Relaxed structures: CsBr2

Films of CsBr2 with (110) faces were cut to different thicknesses. Each has the bulk's composition, and bare surfaces. The in-plane lattice was held at the bulk's, and all atoms relaxed.

CsBr2 (I4/mmm), relaxed in HSE06 (our DFT code):
{"group": "I4/mmm", "cell": {"a": 5.059, "c": 22.746}, "sites": [["Br", "4e", 0, 0, 0.316], ["Br", "4e", 0, 0, 0.4471], ["Cs", "4e", 0, 0, 0.1551]]}

CsBr2 (I4/mmm), relaxed in PBEsol (our DFT code):
{"group": "I4/mmm", "cell": {"a": 4.865, "c": 21.785}, "sites": [["Br", "4e", 0, 0, 0.3107], ["Br", "4e", 0, 0, 0.4428], ["Cs", "4e", 0, 0, 0.1462]]}

CsBr2 (I4/mmm), relaxed in r2SCAN (our DFT code):
{"group": "I4/mmm", "cell": {"a": 4.947, "c": 22.18}, "sites": [["Br", "4e", 0, 0, 0.3113], ["Br", "4e", 0, 0, 0.4438], ["Cs", "4e", 0, 0, 0.1467]]}

CsBr2 (I4/mmm), relaxed in WC (SIESTA):
{"group": "I4/mmm", "cell": {"a": 4.82, "c": 21.717}, "sites": [["Br", "4e", 0, 0, 0.3084], ["Br", "4e", 0, 0, 0.4415], ["Cs", "4e", 0, 0, 0.1432]]}

The (110) surface of CsBr2 (I4/mmm), 3.4 Å film, relaxed in HSE06 (our DFT code):
6
Lattice="7.1554 0 0 -3.5777 11.3788 0 0 0 13" pbc="T T F"
Br 0 1.2 6.5
Cs 3.578 3.702 6.5
Br 0 4.212 6.5
Br 3.578 7.166 6.5
Cs 0 7.676 6.5
Br 3.578 10.179 6.5

The (110) surface of CsBr2 (I4/mmm), 3.4 Å film, relaxed in PBEsol (our DFT code):
6
Lattice="6.8807 0 0 -3.4404 10.8923 0 0 0 13" pbc="T T F"
Br 0 1.24 6.5
Cs 3.44 3.343 6.5
Br 0 4.136 6.5
Br 3.44 6.756 6.5
Cs 0 7.55 6.5
Br 3.44 9.653 6.5

The (110) surface of CsBr2 (I4/mmm), 3.4 Å film, relaxed in r2SCAN (our DFT code):
6
Lattice="6.9972 0 0 -3.4986 11.0919 0 0 0 13" pbc="T T F"
Br 0 1.237 6.5
Cs 3.499 3.408 6.5
Br 0 4.203 6.5
Br 3.499 6.889 6.5
Cs 0 7.684 6.5
Br 3.499 9.855 6.5

The (110) surface of CsBr2 (I4/mmm), 3.4 Å film, relaxed in WC (SIESTA):
6
Lattice="6.817 0 0 -3.4085 10.8582 0 0 0 13" pbc="T T F"
Br 0 1.261 6.5
Cs 3.409 3.276 6.5
Br 0 4.168 6.5
Br 3.409 6.69 6.5
Cs 0 7.582 6.5
Br 3.409 9.597 6.5

The (110) surface of CsBr2 (I4/mmm), 6.9 Å film, relaxed in HSE06 (our DFT code):
12
Lattice="7.1554 0 0 -3.5777 11.3788 0 0 0 16.4401" pbc="T T F"
Br 0 4.197 6.422
Br 3.578 7.182 6.422
Br 0 1.202 6.536
Cs 3.578 3.601 6.506
Cs 0 7.778 6.506
Br 3.578 10.177 6.536
Br 3.578 1.202 9.904
Cs 0 3.601 9.934
Cs 3.578 7.778 9.934
Br 0 10.177 9.904
Br 3.578 4.197 10.018
Br 0 7.182 10.018

The (110) surface of CsBr2 (I4/mmm), 6.9 Å film, relaxed in PBEsol (our DFT code):
12
Lattice="6.8807 0 0 -3.4404 10.8923 0 0 0 16.4401" pbc="T T F"
Br 0 4.125 6.464
Br 3.44 6.768 6.464
Br 0 1.243 6.612
Cs 3.44 3.254 6.578
Cs 0 7.638 6.578
Br 3.44 9.649 6.612
Br 3.44 1.243 9.828
Br 0 9.649 9.828
Cs 0 3.254 9.862
Cs 3.44 7.638 9.862
Br 3.44 4.125 9.976
Br 0 6.768 9.976

The (110) surface of CsBr2 (I4/mmm), 6.9 Å film, relaxed in r2SCAN (our DFT code):
12
Lattice="6.9972 0 0 -3.4986 11.0919 0 0 0 16.4401" pbc="T T F"
Br 0 4.188 6.443
Br 3.499 6.903 6.443
Cs 3.499 3.327 6.53
Cs 0 7.765 6.53
Br 0 1.241 6.615
Br 3.499 9.851 6.615
Br 3.499 1.241 9.825
Br 0 9.851 9.825
Cs 0 3.327 9.91
Cs 3.499 7.765 9.91
Br 3.499 4.188 9.997
Br 0 6.903 9.997

The (110) surface of CsBr2 (I4/mmm), 6.9 Å film, relaxed in WC (SIESTA):
12
Lattice="6.817 0 0 -3.4085 10.8582 0 0 0 16.4401" pbc="T T F"
Br 0 4.159 6.494
Br 3.409 6.7 6.494
Br 0 1.266 6.618
Cs 3.409 3.186 6.584
Cs 0 7.672 6.584
Br 3.409 9.592 6.618
Br 3.409 1.266 9.822
Br 0 9.592 9.822
Cs 0 3.186 9.857
Br 3.409 4.159 9.946
Br 0 6.7 9.946
Cs 3.409 7.672 9.857

The (110) surface of CsBr2 (I4/mmm), 10.3 Å film, relaxed in HSE06 (our DFT code):
18
Lattice="7.1554 0 0 -3.5777 11.3788 0 0 0 19.8803" pbc="T T F"
Cs 3.578 3.63 6.419
Br 0 4.192 6.369
Br 3.578 7.187 6.369
Cs 0 7.749 6.419
Br 0 1.203 6.476
Br 3.578 10.176 6.476
Br 3.578 1.202 9.94
Cs 0 3.471 9.94
Br 3.578 4.19 9.94
Br 0 7.188 9.94
Cs 3.578 7.908 9.94
Br 0 10.177 9.94
Br 0 1.203 13.404
Br 3.578 10.176 13.404
Cs 3.578 3.63 13.461
Br 0 4.192 13.511
Br 3.578 7.187 13.511
Cs 0 7.749 13.461

The (110) surface of CsBr2 (I4/mmm), 10.3 Å film, relaxed in PBEsol (our DFT code):
18
Lattice="6.8807 0 0 -3.4404 10.8923 0 0 0 19.8803" pbc="T T F"
Cs 3.44 3.269 6.549
Br 0 4.124 6.488
Br 3.44 6.768 6.488
Cs 0 7.623 6.549
Br 0 1.244 6.6
Br 3.44 9.648 6.6
Br 3.44 1.244 9.94
Cs 0 3.157 9.94
Br 3.44 4.127 9.94
Br 0 6.766 9.94
Cs 3.44 7.735 9.94
Br 0 9.648 9.94
Br 0 1.244 13.28
Cs 3.44 3.269 13.331
Cs 0 7.623 13.331
Br 3.44 9.648 13.28
Br 0 4.124 13.392
Br 3.44 6.768 13.392

The (110) surface of CsBr2 (I4/mmm), 10.3 Å film, relaxed in r2SCAN (our DFT code):
18
Lattice="6.9972 0 0 -3.4986 11.0919 0 0 0 19.8803" pbc="T T F"
Br 0 4.188 6.426
Br 3.499 6.904 6.426
Cs 3.499 3.337 6.482
Cs 0 7.754 6.482
Br 0 1.242 6.57
Br 3.499 9.849 6.57
Br 3.499 1.243 9.94
Cs 0 3.239 9.94
Br 3.499 4.19 9.94
Br 0 6.902 9.94
Cs 3.499 7.853 9.94
Br 0 9.849 9.94
Br 0 1.242 13.31
Br 3.499 9.849 13.31
Cs 3.499 3.337 13.398
Cs 0 7.754 13.398
Br 0 4.188 13.454
Br 3.499 6.904 13.454

The (110) surface of CsBr2 (I4/mmm), 10.3 Å film, relaxed in WC (SIESTA):
18
Lattice="6.817 0 0 -3.4085 10.8582 0 0 0 19.8803" pbc="T T F"
Br 0 4.16 6.534
Br 3.409 6.698 6.534
Br 0 1.267 6.611
Cs 3.409 3.194 6.577
Cs 0 7.664 6.577
Br 3.409 9.591 6.611
Br 3.409 1.27 9.94
Cs 0 3.093 9.94
Br 3.409 4.162 9.94
Br 0 6.696 9.94
Cs 3.409 7.765 9.94
Br 0 9.588 9.94
Br 0 1.267 13.269
Cs 3.409 3.194 13.303
Br 0 4.16 13.347
Br 3.409 6.698 13.347
Cs 0 7.664 13.303
Br 3.409 9.591 13.269

The (110) surface of CsBr2 (I4/mmm), 13.8 Å film, relaxed in HSE06 (our DFT code):
24
Lattice="7.1554 0 0 -3.5777 11.3788 0 0 0 23.3204" pbc="T T F"
Br 0 4.193 6.295
Br 3.578 7.186 6.295
Br 0 1.202 6.404
Cs 3.578 3.628 6.357
Cs 0 7.751 6.357
Br 3.578 10.177 6.404
Br 3.578 1.202 9.878
Cs 0 3.505 9.859
Br 3.578 4.187 9.883
Br 0 7.192 9.883
Cs 3.578 7.874 9.859
Br 0 10.176 9.878
Br 0 1.202 13.443
Br 0 4.187 13.437
Br 3.578 7.192 13.437
Br 3.578 10.176 13.443
Cs 3.578 3.505 13.462
Cs 0 7.874 13.462
Br 3.578 1.202 16.916
Br 0 10.177 16.916
Cs 0 3.628 16.963
Br 3.578 4.193 17.025
Br 0 7.186 17.025
Cs 3.578 7.751 16.963

The (110) surface of CsBr2 (I4/mmm), 13.8 Å film, relaxed in PBEsol (our DFT code):
24
Lattice="6.8807 0 0 -3.4404 10.8923 0 0 0 23.3204" pbc="T T F"
Br 0 4.124 6.478
Br 3.44 6.768 6.478
Br 0 1.244 6.6
Cs 3.44 3.269 6.56
Cs 0 7.623 6.56
Br 3.44 9.648 6.6
Br 3.44 1.246 9.929
Cs 0 3.17 9.921
Cs 3.44 7.722 9.921
Br 0 9.647 9.929
Br 3.44 4.125 9.956
Br 0 6.768 9.956
Br 0 1.246 13.391
Cs 3.44 3.17 13.399
Br 0 4.125 13.364
Br 3.44 6.768 13.364
Cs 0 7.722 13.399
Br 3.44 9.647 13.391
Br 3.44 1.244 16.721
Br 0 9.648 16.721
Cs 0 3.269 16.76
Br 3.44 4.124 16.843
Br 0 6.768 16.843
Cs 3.44 7.623 16.76

The (110) surface of CsBr2 (I4/mmm), 13.8 Å film, relaxed in r2SCAN (our DFT code):
24
Lattice="6.9972 0 0 -3.4986 11.0919 0 0 0 23.3204" pbc="T T F"
Br 0 4.188 6.391
Br 3.499 6.904 6.391
Br 0 1.242 6.54
Cs 3.499 3.337 6.461
Cs 0 7.755 6.461
Br 3.499 9.85 6.54
Br 3.499 1.244 9.9
Cs 0 3.246 9.899
Br 3.499 4.188 9.921
Br 0 6.903 9.921
Cs 3.499 7.846 9.899
Br 0 9.847 9.9
Br 0 1.244 13.421
Cs 3.499 3.246 13.422
Br 0 4.188 13.4
Br 3.499 6.903 13.4
Cs 0 7.846 13.422
Br 3.499 9.847 13.421
Br 3.499 1.242 16.78
Br 0 9.85 16.78
Cs 0 3.337 16.86
Br 3.499 4.188 16.929
Br 0 6.904 16.929
Cs 3.499 7.755 16.86

The (110) surface of CsBr2 (I4/mmm), 13.8 Å film, relaxed in WC (SIESTA):
24
Lattice="6.817 0 0 -3.4085 10.8582 0 0 0 23.3204" pbc="T T F"
Br 0 4.159 6.542
Br 3.409 6.699 6.542
Br 0 1.267 6.625
Cs 3.409 3.194 6.602
Cs 0 7.664 6.602
Br 3.409 9.591 6.625
Br 3.409 1.27 9.938
Cs 0 3.101 9.94
Cs 3.409 7.757 9.94
Br 0 9.588 9.938
Br 3.409 4.161 9.971
Br 0 6.698 9.971
Br 0 4.161 13.349
Br 3.409 6.698 13.349
Br 0 1.27 13.382
Cs 3.409 3.101 13.38
Cs 0 7.757 13.38
Br 3.409 9.588 13.382
Br 3.409 1.267 16.695
Cs 0 3.194 16.719
Cs 3.409 7.664 16.719
Br 0 9.591 16.695
Br 3.409 4.159 16.778
Br 0 6.699 16.778
